CaAu5Pb2 (Immm)

This crystal was built from CaAu5Si2 (Immm) by replacing Si by Pb.

Method
Structure relaxed by r2SCAN in our DFT code. Relaxed separately: PBEsol (our DFT code) and the machine-learned potential MACE-MPA-0.

Computing times, on virtual CPUs of a shared AMD EPYC server
Method | k-points | One run
r2SCAN (our DFT code) | 10×10×10 | 1.9 min on 2 CPUs
r2SCAN (GPAW) | 10×10×10 | not given
PBEsol (our DFT code) | 10×10×10 | 2.3 min on 1 CPU
OFR2 (VASP) | 10×10×10 | not given
revTPSS (VASP) | 10×10×10 | not given
HSE06 (our DFT code) | 8×8×8 | 58 s on 16 CPUs
MACE-MPA-0 | n/a | under 1 s on 1 CPU
One run is the wall time to compute the 8-atom cell from scratch, at fixed geometry with those k-points, plus any analysis of its bands, orbitals and charges, which differs between methods.

The cell's proportions changed by 47% as it relaxed. A machine-learned potential finds that this structure, once disturbed, distorts and gains at least 16 meV per atom. The density of states is a broadened average over interpolated bands, and can be 20% or more from the value at the Fermi level itself.

Structure
The crystal is orthorhombic (Immm). Its primitive cell in POSCAR format:
CaAu5Pb2
1.0
3.381 6.9059 -2.0012
-3.381 6.9059 2.0012
3.381 -6.9059 2.0012
Pb Ca Au
2 1 5
Direct
0.2575 0.7575 0.5
0.7425 0.2425 0.5
0 0 0
0.5 0 0.5
0.6115 0.3952 0.2164
0.3885 0.6048 0.7836
0.1788 0.3952 0.7836
0.8212 0.6048 0.2164

Properties
Property | r2SCAN | PBEsol | MACE-MPA-0
Formation energy (eV/atom) | −0.295 | −0.241 | −0.264
Volume per atom (Å³) | 23.36 | 22.57 | 24.23
Bulk modulus (GPa) | n/a | 73 | n/a
Density of states at E_F (states/eV per atom) | 0.30 | 0.33 | n/a
Shear modulus (GPa) | n/a | 15 | n/a
Debye temperature from elasticity (K) | n/a | 126 | n/a
Highest phonon at Γ (cm⁻¹) | n/a | 177 | 152

It has no band gap in r2SCAN. It has none in HSE06 either.

Stability
At 0 K, PBEsol finds no imaginary vibration at the zone centre, though MACE-MPA-0 finds almost no stiffness against one strain.